Relaxed structures: Si7C

One point defect at a time was put into Si7C: Si vacancy (site 3 of 7); C-on-Si antisite (site 3 of 7); C-on-Si antisite (site 6 of 7). The perfect cell has 32 atoms. Its lattice was held, and the atoms relaxed.

Si7C (Cm), relaxed in PBEsol (VASP):
{"group": "Cm", "cell": {"a": 13.595, "b": 3.625, "c": 6.295, "beta": 117.38}, "sites": [["C", "2a", 0.2179, 0, 0.8756], ["Si", "2a", 0.0311, 0.5, 0.206], ["Si", "2a", 0.0544, 0, 0.7179], ["Si", "2a", 0.2204, 0.5, 0.3872], ["Si", "2a", 0.2646, 0.5, 0.0611], ["Si", "2a", 0.2789, 0, 0.6461], ["Si", "2a", 0.4584, 0.5, 0.2991], ["Si", "2a", 0.4744, 0, 0.8071]]}

A neutral Si vacancy (site 3 of 7) in Si7C (Cm), 32-atom cell, relaxed in PBEsol (VASP) (doubtful: the result may have an error that comes from the set-up or the analysis):
31
Lattice="0 -7.251 0 2.9116 -3.6255 -5.5814 10.6831 3.6255 5.6217" pbc="T T T"
Si 2.692 -5.438 -4.571
Si 3.009 -9.064 -3.856
Si 4.876 -5.438 -3.672
Si 4.688 -7.455 -2.392
Si 4.688 -3.422 -2.392
Si 8.279 -1.813 -1.78
Si 1.355 -7.132 -1.557
Si 8.034 -5.438 -1.619
Si 1.355 -3.745 -1.557
Si 6.801 -7.374 -1.312
Si 6.801 -3.502 -1.312
Si 3.401 -7.193 -0.374
Si 3.401 -3.683 -0.374
Si 10.084 -5.438 -0.292
Si 10.173 -1.813 -0.297
C 3.879 -5.438 0.351
C 3.487 -1.813 0.672
C 10.289 -3.639 0.77
C 10.289 0.014 0.77
Si 6.662 -3.513 0.997
Si 6.662 -0.112 0.997
Si 5.425 -5.438 1.394
Si 5.206 -1.813 1.619
Si 12.046 -3.607 1.724
Si 12.046 -0.018 1.724
Si 8.805 -3.571 2.05
Si 8.805 -0.055 2.05
Si 8.787 1.813 3.436
Si 8.892 -1.813 3.632
Si 10.877 1.813 4.412
Si 10.831 -1.813 5.003

A neutral C-on-Si antisite (site 3 of 7) in Si7C (Cm), 32-atom cell, relaxed in PBEsol (VASP) (doubtful: the result may have an error that comes from the set-up or the analysis):
32
Lattice="0 -7.251 0 2.9116 -3.6255 -5.5814 10.6831 3.6255 5.6217" pbc="T T T"
Si 2.697 -5.438 -4.509
Si 3.016 -9.064 -4.394
C 4.902 -9.064 -3.602
Si 4.884 -5.438 -3.59
Si 4.916 -7.487 -2.339
Si 4.916 -3.389 -2.339
Si 1.432 -7.264 -1.673
Si 1.432 -3.612 -1.673
Si 8.158 -5.438 -1.647
Si 8.262 -1.813 -1.562
Si 6.901 -7.287 -1.165
Si 6.901 -3.589 -1.165
Si 3.367 -7.327 -0.343
Si 10.16 -5.438 -0.336
Si 3.367 -3.549 -0.343
Si 10.227 -1.813 -0.278
C 10.326 -3.672 0.731
C 3.459 -1.813 0.7
C 10.326 0.046 0.731
C 3.261 -5.438 0.924
Si 6.532 -3.661 1.082
Si 6.532 0.036 1.082
Si 12.127 -3.688 1.62
Si 5.229 -1.813 1.588
Si 12.127 0.063 1.62
Si 5.128 -5.438 1.68
Si 8.783 -3.632 1.984
Si 8.783 0.007 1.984
Si 8.794 1.813 3.437
Si 8.841 -1.813 3.456
Si 10.894 -1.813 4.527
Si 10.834 1.813 4.458

A neutral C-on-Si antisite (site 6 of 7) in Si7C (Cm), 32-atom cell, relaxed in PBEsol (VASP):
32
Lattice="0 -7.251 0 2.9116 -3.6255 -5.5814 10.6831 3.6255 5.6217" pbc="T T T"
Si 2.665 -9.084 -4.463
Si 2.769 -5.461 -4.533
Si 4.864 -9.112 -3.624
Si 4.942 -5.342 -3.597
Si 4.957 -7.235 -2.211
Si 4.65 -3.708 -1.903
Si 8.163 -1.888 -1.754
Si 1.446 -7.332 -1.657
Si 8.167 -5.364 -1.555
Si 1.648 -3.951 -1.602
Si 6.993 -7.28 -1.168
Si 6.796 -3.6 -1.052
C 3.287 -4.319 -0.741
Si 10.168 -1.848 -0.369
Si 3.399 -7.162 -0.348
Si 10.156 -5.419 -0.296
C 3.436 -5.305 0.388
C 10.262 -3.602 0.738
C 10.285 -0.014 0.725
C 3.514 -1.191 1.002
Si 6.631 0.135 1.074
Si 6.521 -3.47 1.203
Si 5.163 -5.333 1.449
Si 12.034 -3.604 1.626
Si 12.05 -0.064 1.629
Si 5.207 -1.565 1.69
Si 8.77 -3.637 2.038
Si 8.794 0.028 1.986
Si 8.774 -1.786 3.442
Si 8.955 1.781 3.494
Si 10.791 -1.938 4.498
Si 11.065 1.592 4.458
